Crystal record: Y3InGa3AlN8 (Pm)

This crystal was modelled from In4Ga3AlN8 (Pm; itself made from GaN by substitution) by replacing 75% of the In by Y in an ordered pattern.

Method
VASP relaxed the cell in PBE, with PBE PAW potentials (N, Al, Ga_d, Y_sv, In_d), a 520 eV cutoff, Gaussian smearing of 0.02 eV. That geometry also served for the hybrid HSE06 (VASP). A copy was also relaxed with the machine-learned potential PET-MAD-S 1.6+D3(BJ).

Computing times, on virtual CPUs of a shared server
Method | k-points | One run
PBE (VASP) | 5×8×2 | 5 min on 2 CPUs
HSE06 (VASP) | 3×4×1 | 9.7 min on 6 CPUs
PET-MAD-S 1.6+D3(BJ) | n/a | under 1 s on 1 CPU
One run is the wall time to compute the 16-atom cell from scratch, at fixed geometry with those k-points, plus any analysis of its bands, orbitals and charges, which differs between methods.

Structure
The crystal is monoclinic (Pm). Its primitive cell in fractional coordinates:
a, b, c = 6.03, 3.479, 11.08 Å; α, β, γ = 90°, 89.78°, 90°
N 0.1785 0.5 0.4446
N 0.3627 0 0.1743
N 0.1804 0.5 0.9659
N 0.3457 0 0.6716
N 0.6308 0 0.4178
N 0.8108 0.5 0.1897
N 0.6615 0 0.956
N 0.8322 0.5 0.6917
Al 0.3444 0 0.0077
Ga 0.3319 0 0.4925
Ga 0.6573 0 0.2404
Ga 0.8274 0.5 0.0107
Y 0.1789 0.5 0.2376
Y 0.1778 0.5 0.7518
Y 0.8131 0.5 0.4895
In 0.6667 0 0.758

Properties
Property | Method and value
Band gap (eV) | PBE gives 1.05, HSE06 gives 2.20
Formation energy (eV/atom) | PBE gives −0.777, PET-MAD-S 1.6+D3(BJ) gives −1.033
Volume per atom (Å³) | PBE gives 14.53, PET-MAD-S 1.6+D3(BJ) gives 14.06
Bulk modulus (GPa) | PET-MAD-S 1.6+D3(BJ) gives 144
Harmonic-mean electron mass (m_e) | PBE gives 0.222

In PBE the gap is indirect; the valence edge is mainly N p; the conduction edge is mainly N s and Ga s.

Stability
At 0 K, PET-MAD-S 1.6+D3(BJ) finds no imaginary vibration in a supercell of 32 atoms.